Relaxed structures: La2MoO6

One point defect at a time was put into La2MoO6: Mo vacancy; La vacancy; He interstitial. The perfect cell has 36 atoms. Its lattice was held, and the atoms relaxed.

La2MoO6 (P21/c), relaxed in HSE06:
{"group": "P2_1/c", "cell": {"a": 5.583, "b": 6.174, "c": 9.275, "beta": 121.68}, "sites": [["La", "4e", 0.2898, 0.0823, 0.7554], ["Mo", "2a", 0, 0, 0], ["O", "4e", 0.0774, 0.0681, 0.219], ["O", "4e", 0.219, 0.7414, 0.0841], ["O", "4e", 0.3306, 0.1536, 0.0482]]}

La2MoO6 (P21/c), relaxed in PBEsol:
{"group": "P2_1/c", "cell": {"a": 5.526, "b": 6.216, "c": 9.062, "beta": 121.92}, "sites": [["La", "4e", 0.2872, 0.0872, 0.7517], ["Mo", "2a", 0, 0, 0], ["O", "4e", 0.0906, 0.0615, 0.2293], ["O", "4e", 0.2127, 0.736, 0.0778], ["O", "4e", 0.3383, 0.1501, 0.0481]]}

A neutral Mo vacancy in La2MoO6 (P21/c), 36-atom cell, spin-polarized, relaxed in HSE06:
35
Lattice="5.5829 6.1736 0.007 -5.5829 6.1736 -0.007 -4.8808 0 7.8864" pbc="T T T"
Mo 0.109 6.336 0.149
O -3.99 5.228 0.389
O 0.631 1.739 0.476
O 1.558 5.275 0.492
O 0.853 7.848 0.726
La -3.015 7.08 1.611
O -6.154 5.731 1.659
O -0.818 5.902 1.666
La -0.275 3.56 1.784
La 2.896 6.812 2.108
O -2.455 2.938 2.185
O -1.591 8.902 2.311
La 0.75 9.868 2.273
O -4.013 8.52 3.33
O -3.411 5.361 3.511
O -3.127 11.067 3.516
O -4.023 1.972 3.721
Mo -2.443 9.469 3.832
O -0.73 4.229 4.188
O -6.849 7.147 4.274
O -6.336 4.007 4.435
O -1.566 7.647 4.644
La -5.374 8.621 5.644
O -2.998 9.376 5.63
La -2.222 5.54 5.792
O -2.61 3.109 5.871
La -5.031 2.503 6.017
La -7.509 5.429 6.13
O 1.392 6.407 6.176
O -4.319 6.514 6.187
O -5.777 10.584 7.116
O -5.676 4.396 7.373
O -0.952 6.961 7.411
O -6.469 7.162 7.407
Mo 0.552 5.92 7.75

A neutral Mo vacancy in La2MoO6 (P21/c), 36-atom cell, spin-polarized, relaxed in PBEsol:
35
Lattice="5.5256 6.2159 0.0176 -5.5256 6.2159 -0.0176 -4.8159 0 7.6763" pbc="T T T"
Mo 0.105 6.331 0.168
O -3.939 5.29 0.315
O 0.588 1.795 0.445
O 1.53 5.245 0.602
O 0.838 7.841 0.809
La -3.014 7.109 1.57
O -6.053 5.798 1.675
O -0.871 5.906 1.697
La -0.256 3.612 1.842
O -2.485 2.919 1.927
La 2.876 6.809 2.133
O -1.538 8.969 2.167
La 0.796 9.987 2.189
O -3.981 8.636 3.243
O -3.288 5.397 3.338
O -3.044 11.134 3.603
O -3.761 2.172 3.709
Mo -2.324 9.468 3.729
O -0.869 4.13 4.152
O -6.831 7.277 4.171
O -6.161 4.05 4.273
O -1.612 7.814 4.625
O -2.404 2.98 5.343
La -2.166 5.583 5.477
La -5.365 8.663 5.469
O -2.878 9.403 5.617
La -5.051 2.541 5.873
La -7.428 5.535 5.88
O 1.322 6.492 5.938
O -4.268 6.523 6.005
O -5.75 10.645 6.932
O -5.614 4.431 7.179
O -6.421 7.206 7.219
O -1.001 6.999 7.267
Mo 0.516 5.97 7.528

A neutral Mo vacancy in La2MoO6 (P21/c), 36-atom cell, spin-polarized, relaxed in r2SCAN:
35
Lattice="5.5649 6.256 0.0029 -5.5649 6.256 -0.0029 -4.8708 0 7.7526" pbc="T T T"
Mo 0.096 6.348 0.149
O -3.964 5.322 0.348
O 0.628 1.804 0.443
O 1.566 5.301 0.527
O 0.822 7.893 0.736
La -3.021 7.153 1.607
O -6.08 5.876 1.711
O -0.827 5.945 1.715
La -0.244 3.616 1.866
O -2.513 2.986 1.956
La 2.885 6.879 2.089
O -1.599 9.03 2.217
La 0.727 10.011 2.175
O -4.028 8.656 3.299
O -3.414 5.422 3.426
O -3.124 11.204 3.534
O -3.794 2.187 3.721
Mo -2.411 9.57 3.779
O -0.838 4.177 4.22
O -6.851 7.3 4.164
O -6.272 4.068 4.33
O -1.572 7.786 4.574
O -2.503 3.113 5.509
La -2.205 5.596 5.617
La -5.396 8.734 5.587
O -2.92 9.451 5.61
La -4.985 2.579 5.912
La -7.506 5.539 5.982
O 1.313 6.506 6
O -4.344 6.545 6.05
O -5.777 10.717 7.083
O -5.67 4.466 7.269
O -1.007 7.046 7.339
O -6.494 7.229 7.298
Mo 0.519 6.028 7.611

A neutral La vacancy in La2MoO6 (P21/c), 36-atom cell, spin-polarized, relaxed in HSE06:
35
Lattice="5.5829 6.1736 0.007 -5.5829 6.1736 -0.007 -4.8808 0 7.8864" pbc="T T T"
O 1.725 5.262 0.126
Mo 5.415 6.103 0.096
O 0.9 8.164 0.54
O -4.055 5.355 0.658
O -0.152 6.11 1.674
O -6.31 6.026 1.805
La 2.47 6.689 1.921
La -2.419 6.749 2.084
O -1.742 2.614 2.236
O -1.829 9.045 2.234
La 0.41 10.016 2.322
O -3.969 2.168 3.507
O -3.095 4.742 3.483
O -4.023 8.359 3.613
O -3.196 11.115 3.582
Mo -2.179 3.01 3.859
Mo -2.644 9.439 3.863
O -1.62 7.504 4.375
O -0.83 10.217 4.384
O -0.833 3.985 4.608
O -1.659 1.526 4.807
O -3.324 3.653 5.542
La -5.434 2.378 5.722
O -2.968 9.544 5.745
La -2.087 5.721 5.801
O 1.053 6.231 5.946
La -7.807 5.666 6.053
O -4.394 6.428 6.12
La -5.181 8.66 6.064
O -3.935 1.383 7.433
O -5.847 4.314 7.354
O -5.685 10.676 7.43
O -0.982 7.104 7.519
O -6.406 6.947 7.586
Mo -4.895 5.721 7.769

A neutral La vacancy in La2MoO6 (P21/c), 36-atom cell, spin-polarized, relaxed in PBEsol:
35
Lattice="5.5256 6.2159 0.0176 -5.5256 6.2159 -0.0176 -4.8159 0 7.6763" pbc="T T T"
O 1.738 5.269 0.166
Mo 5.365 6.161 0.161
O -3.961 5.296 0.565
O 0.781 7.904 0.566
O -0.194 6.279 1.72
O -6.185 6.017 1.863
La -2.597 6.869 1.859
La 2.453 6.707 1.967
O -1.923 2.696 2.053
O -1.856 9.108 2.07
La 0.408 9.91 2.138
O -3.107 4.819 3.306
O -3.995 2.146 3.465
O -4.005 8.368 3.504
O -3.13 11.15 3.563
Mo -2.174 3.034 3.763
Mo -2.571 9.421 3.786
O -0.762 10.238 4.245
O -1.566 7.631 4.285
O -0.763 4.011 4.408
O -1.618 1.508 4.607
O -3.256 3.79 5.291
La -5.268 2.472 5.642
La -1.978 5.767 5.608
O -2.936 9.558 5.675
La -7.664 5.605 5.853
O 1.184 6.445 5.881
O -4.267 6.513 5.89
La -5.14 8.706 5.889
O -5.746 4.439 7.161
O -5.598 10.769 7.171
O -6.401 7.017 7.309
O -0.98 7.132 7.37
O -3.87 1.493 7.576
Mo -4.767 5.875 7.556

A neutral La vacancy in La2MoO6 (P21/c), 36-atom cell, spin-polarized, relaxed in r2SCAN:
35
Lattice="5.5649 6.256 0.0029 -5.5649 6.256 -0.0029 -4.8708 0 7.7526" pbc="T T T"
Mo 5.41 6.211 0.14
O 1.747 5.316 0.156
O 0.851 8.079 0.535
O -3.992 5.359 0.592
O -0.17 6.275 1.699
O -6.211 6.116 1.878
La -2.537 6.88 1.943
La 2.469 6.764 1.968
O -1.866 2.713 2.103
O -1.885 9.177 2.116
La 0.396 10.045 2.191
O -3.125 4.828 3.4
O -4.01 2.189 3.473
O -4.058 8.45 3.546
O -3.198 11.23 3.58
Mo -2.177 3.062 3.788
Mo -2.642 9.514 3.801
O -1.616 7.65 4.285
O -0.815 10.322 4.287
O -0.788 4.034 4.475
O -1.659 1.529 4.656
O -3.285 3.766 5.397
La -5.362 2.463 5.664
La -2.038 5.809 5.668
O -2.958 9.618 5.703
La -7.756 5.669 5.934
O 1.105 6.411 5.869
O -4.358 6.519 5.972
La -5.184 8.757 5.976
O -5.812 4.42 7.252
O -5.65 10.836 7.313
O -6.43 7.045 7.417
O -0.995 7.181 7.425
O -3.911 1.458 7.506
Mo -4.842 5.847 7.643

A neutral He interstitial in La2MoO6 (P21/c), 36-atom cell, relaxed in HSE06:
37
Lattice="5.5829 6.1736 0.007 -5.5829 6.1736 -0.007 -4.8808 0 7.8864" pbc="T T T"
He 2.79 3.089 0.01
Mo -0.003 6.175 0.002
Mo 5.581 6.172 0.007
O -3.974 5.219 0.382
O 1.611 5.246 0.373
O 0.811 7.787 0.638
O 0.792 1.575 0.715
O -0.619 5.77 1.742
O -0.667 11.891 1.709
La 2.763 6.693 1.909
La 0.325 3.589 2.018
La -2.815 6.662 1.954
La 0.419 9.777 2.024
O -1.832 2.667 2.214
O -1.758 8.815 2.243
O -3.254 4.683 3.267
O -3.261 10.85 3.26
O -4.052 2.12 3.565
O -4.047 8.323 3.56
Mo -2.437 9.287 3.912
Mo -2.447 3.061 3.976
O -0.838 4.024 4.326
O -0.832 10.228 4.324
O -1.623 1.496 4.625
O -1.632 7.666 4.625
O -3.124 3.529 5.646
O -3.055 9.683 5.673
La -5.303 2.571 5.867
La -2.074 5.686 5.935
La -5.21 8.758 5.867
La -7.645 5.654 5.979
O -4.268 6.578 6.147
O -4.216 0.456 6.179
O -5.679 10.773 7.172
O -5.696 4.561 7.251
O -6.497 7.103 7.515
O -0.911 7.128 7.506

A neutral He interstitial in La2MoO6 (P21/c), 36-atom cell, relaxed in PBEsol:
37
Lattice="5.5256 6.2159 0.0176 -5.5256 6.2159 -0.0176 -4.8159 0 7.6763" pbc="T T T"
He 2.761 3.108 0.01
Mo -0.002 6.216 0.001
Mo 5.524 6.216 0.018
O -3.887 5.283 0.363
O 1.637 5.297 0.365
O 0.779 1.628 0.639
O 0.802 7.87 0.571
O -6.152 5.806 1.732
O -0.583 5.852 1.776
La 0.327 3.646 1.939
La -2.78 6.743 1.924
La 2.734 6.763 1.897
La 0.423 9.874 1.942
O -1.834 2.724 2.078
O -1.737 8.907 2.113
O -3.203 4.748 3.217
O -3.218 10.956 3.214
O -4.049 2.154 3.463
O -4.037 8.402 3.454
Mo -2.402 9.348 3.812
Mo -2.418 3.085 3.866
O -0.783 4.03 4.224
O -0.771 10.278 4.215
O -1.602 1.476 4.464
O -1.618 7.684 4.461
O -3.082 3.525 5.566
O -2.986 9.708 5.601
La -5.242 2.558 5.737
La -5.147 8.786 5.738
La -7.554 5.669 5.782
La -2.041 5.69 5.755
O -4.237 6.58 5.902
O 1.333 6.626 5.946
O -5.599 10.804 7.039
O -5.622 4.562 7.107
O -6.457 7.135 7.313
O -0.933 7.149 7.315

A neutral He interstitial in La2MoO6 (P21/c), 36-atom cell, relaxed in r2SCAN:
37
Lattice="5.5649 6.256 0.0029 -5.5649 6.256 -0.0029 -4.8708 0 7.7526" pbc="T T T"
He 2.781 3.127 0.001
Mo -0.002 6.256 0.001
Mo 5.563 6.256 0.004
O -3.921 5.331 0.377
O 1.641 5.342 0.363
O 0.772 1.642 0.615
O 0.799 7.921 0.551
O -6.178 5.861 1.758
O -0.57 5.904 1.785
La 0.305 3.661 1.946
La 2.76 6.801 1.91
La 0.419 9.934 1.949
La -2.792 6.779 1.957
O -1.879 2.756 2.107
O -1.771 8.982 2.141
O -3.224 4.781 3.274
O -3.242 11.029 3.274
O -4.082 2.178 3.503
O -4.066 8.47 3.49
Mo -2.427 9.413 3.843
Mo -2.448 3.1 3.911
O -0.809 4.042 4.265
O -0.793 10.335 4.251
O -1.633 1.484 4.481
O -1.651 7.732 4.48
O -3.105 3.531 5.613
O -2.996 9.757 5.648
La -5.294 2.578 5.806
La -7.635 5.711 5.844
La -2.083 5.733 5.798
La -5.179 8.851 5.808
O -4.305 6.608 5.969
O 1.303 6.652 5.997
O -5.647 10.871 7.14
O -5.674 4.591 7.203
O -6.516 7.17 7.392
O -0.954 7.182 7.377
